Crystal record: CeCoSn (P4/nmm)

The starting structure is that of CeCoGe (P4/nmm), with Ge replaced by Sn.

VASP relaxed the cell in PBEsol, with PBE PAW potentials (Co, Sn_d, Ce), a 500 eV cutoff, Gaussian smearing of 0.1 eV. A copy was also relaxed with the machine-learned potential PET-OMat-S.

Computing times, on virtual CPUs of a shared server
Method | k-points | One run
PBEsol (VASP) | 8×8×5 | 1.7 min on 16 CPUs
PET-OMat-S | n/a | under 1 s on 1 CPU
One run is the wall time to compute the 6-atom cell from scratch, at fixed geometry with those k-points, plus any analysis of its bands, orbitals and charges, which differs between methods.

The spins were started parallel, and another order may lie lower.

The crystal is tetragonal (P4/nmm). Its primitive cell in fractional coordinates:
a, b, c = 4.413, 4.413, 6.643 Å; α, β, γ = 90°, 90°, 90°
Co 0 0 0
Co 0.5 0.5 0
Sn 0.5 0 0.7829
Sn 0 0.5 0.2171
Ce 0 0.5 0.7171
Ce 0.5 0 0.2829

At 0 K, PET-OMat-S finds no imaginary vibration in a supercell of 48 atoms.

Method | Formation energy (eV/atom) | Bulk modulus (GPa)
PBEsol | −0.400 | n/a
PET-OMat-S | −0.440 | 71

Local-orbital PBEsol in the program CP2K has no result, as it didn't converge within the allowed steps.